Relaxed structures: CdMn3Te4

Films of CdMn3Te4 with (10-10) faces were cut to different thicknesses. Each has the bulk's composition, and bare surfaces. Indices refer to the conventional cell of the ordered crystal (P-3m1). The in-plane lattice was held at the bulk's, and all atoms relaxed.

The (10-10) surface of CdMn3Te4 (P-3m1), 3.7 Å film, spin-polarized, not the ground state, relaxed in PBE:
8
Lattice="4.2385 0 0 0 12.7097 0 0 0 15.4473" pbc="T T F"
Te 0 11.551 6.325
Te 0 4.257 7.034
Mn 2.119 9.928 7.423
Mn 2.119 0 7.724
Cd 2.119 6.355 7.724
Mn 2.119 2.782 8.024
Te 0 8.452 8.413
Te 0 1.159 9.122

The (10-10) surface of CdMn3Te4 (P-3m1), 7.3 Å film, spin-polarized, not the ground state, relaxed in PBE:
16
Lattice="4.2385 0 0 0 12.7097 0 0 0 19.1182" pbc="T T F"
Te 0 11.55 6.387
Te 0 4.275 6.637
Mn 2.119 10.081 7.624
Mn 2.119 0.07 7.782
Cd 2.119 6.08 7.974
Mn 2.119 3.213 8.099
Te 0 8.288 8.407
Te 0 1.486 8.962
Te 2.119 11.224 10.156
Te 2.119 4.422 10.711
Mn 0 9.497 11.019
Cd 0 6.629 11.144
Mn 0 12.64 11.336
Mn 0 2.629 11.494
Te 2.119 8.434 12.481
Te 2.119 1.16 12.731

The (10-10) surface of CdMn3Te4 (P-3m1), 11.0 Å film, spin-polarized, not the ground state, relaxed in PBE:
24
Lattice="4.2385 0 0 0 12.7097 0 0 0 22.7891" pbc="T T F"
Te 0 11.604 6.444
Te 0 4.316 6.461
Mn 2.119 10.09 7.706
Mn 2.119 0.161 7.789
Cd 2.119 6.158 7.782
Mn 2.119 3.203 7.881
Te 0 8.294 8.585
Te 0 1.595 9.027
Te 2.119 11.339 10.176
Te 2.119 4.489 10.415
Mn 0 9.731 11.145
Mn 0 0 11.395
Cd 0 6.355 11.395
Mn 0 2.979 11.644
Te 2.119 8.22 12.374
Te 2.119 1.371 12.613
Te 0 11.115 13.762
Te 0 4.416 14.204
Mn 2.119 9.507 14.908
Cd 2.119 6.552 15.007
Mn 2.119 12.548 15
Mn 2.119 2.62 15.084
Te 0 1.106 16.345
Te 0 8.394 16.328
